Relaxed structures: Li5F3Cl2

In Li5F3Cl2 at 3 GPa, every Li atom was replaced by Na, K or Cu. Each began in the structure of Li5F3Cl2, and the atoms and the lattice relaxed at 3 GPa within its symmetry.

Li5F3Cl2 (R-3m), at 3 GPa, relaxed in LDA (SIESTA):
{"group": "R-3m", "cell": {"a": 3.104, "c": 36.886}, "sites": [["Cl", "6c", 0, 0, 0.0972], ["F", "3b", 0, 0, 0.5], ["F", "6c", 0, 0, 0.3054], ["Li", "3a", 0, 0, 0], ["Li", "6c", 0, 0, 0.1951], ["Li", "6c", 0, 0, 0.3896]]}

Na5F3Cl2 (R-3m), at 3 GPa, relaxed in r2SCAN (VASP):
{"group": "R-3m", "cell": {"a": 3.474, "c": 42.126}, "sites": [["Cl", "6c", 0, 0, 0.0972], ["F", "3b", 0, 0, 0.5], ["F", "6c", 0, 0, 0.3052], ["Na", "3a", 0, 0, 0], ["Na", "6c", 0, 0, 0.1955], ["Na", "6c", 0, 0, 0.39]]}

Na5F3Cl2 (R-3m), at 3 GPa, relaxed in PBEsol (VASP):
{"group": "R-3m", "cell": {"a": 3.478, "c": 42.627}, "sites": [["Cl", "6c", 0, 0, 0.0975], ["F", "3b", 0, 0, 0.5], ["F", "6c", 0, 0, 0.3049], ["Na", "3a", 0, 0, 0], ["Na", "6c", 0, 0, 0.1956], ["Na", "6c", 0, 0, 0.3905]]}

Na5F3Cl2 (R-3m), at 3 GPa, relaxed in LDA (SIESTA):
{"group": "R-3m", "cell": {"a": 3.411, "c": 41.824}, "sites": [["Cl", "6c", 0, 0, 0.0973], ["F", "3b", 0, 0, 0.5], ["F", "6c", 0, 0, 0.3053], ["Na", "3a", 0, 0, 0], ["Na", "6c", 0, 0, 0.1953], ["Na", "6c", 0, 0, 0.3899]]}

K5F3Cl2 (R-3m), at 3 GPa, relaxed in r2SCAN (VASP):
{"group": "R-3m", "cell": {"a": 3.909, "c": 47.879}, "sites": [["Cl", "6c", 0, 0, 0.0974], ["F", "3b", 0, 0, 0.5], ["F", "6c", 0, 0, 0.305], ["K", "3a", 0, 0, 0], ["K", "6c", 0, 0, 0.1954], ["K", "6c", 0, 0, 0.3903]]}

K5F3Cl2 (R-3m), at 3 GPa, relaxed in PBEsol (VASP):
{"group": "R-3m", "cell": {"a": 3.869, "c": 48.207}, "sites": [["Cl", "6c", 0, 0, 0.0977], ["F", "3b", 0, 0, 0.5], ["F", "6c", 0, 0, 0.3046], ["K", "3a", 0, 0, 0], ["K", "6c", 0, 0, 0.1957], ["K", "6c", 0, 0, 0.391]]}

K5F3Cl2 (R-3m), at 3 GPa, relaxed in LDA (SIESTA):
{"group": "R-3m", "cell": {"a": 3.782, "c": 47.319}, "sites": [["Cl", "6c", 0, 0, 0.0975], ["F", "3b", 0, 0, 0.5], ["F", "6c", 0, 0, 0.3049], ["K", "3a", 0, 0, 0], ["K", "6c", 0, 0, 0.1953], ["K", "6c", 0, 0, 0.3903]]}

Cu5F3Cl2 (R-3m), at 3 GPa, relaxed in r2SCAN (VASP):
{"group": "R-3m", "cell": {"a": 3.513, "c": 35.052}, "sites": [["Cl", "6c", 0, 0, 0.0975], ["Cu", "3a", 0, 0, 0], ["Cu", "6c", 0, 0, 0.1955], ["Cu", "6c", 0, 0, 0.3909], ["F", "3b", 0, 0, 0.5], ["F", "6c", 0, 0, 0.306]]}

Cu5F3Cl2 (R-3m), at 3 GPa, relaxed in PBEsol (VASP):
{"group": "R-3m", "cell": {"a": 3.521, "c": 33.812}, "sites": [["Cl", "6c", 0, 0, 0.0976], ["Cu", "3a", 0, 0, 0], ["Cu", "6c", 0, 0, 0.1956], ["Cu", "6c", 0, 0, 0.3912], ["F", "3b", 0, 0, 0.5], ["F", "6c", 0, 0, 0.3057]]}

Cu5F3Cl2 (R-3m), at 3 GPa, relaxed in LDA (SIESTA):
{"group": "R-3m", "cell": {"a": 3.507, "c": 32.609}, "sites": [["Cl", "6c", 0, 0, 0.0973], ["Cu", "3a", 0, 0, 0], ["Cu", "6c", 0, 0, 0.195], ["Cu", "6c", 0, 0, 0.39], ["F", "3b", 0, 0, 0.5], ["F", "6c", 0, 0, 0.3065]]}
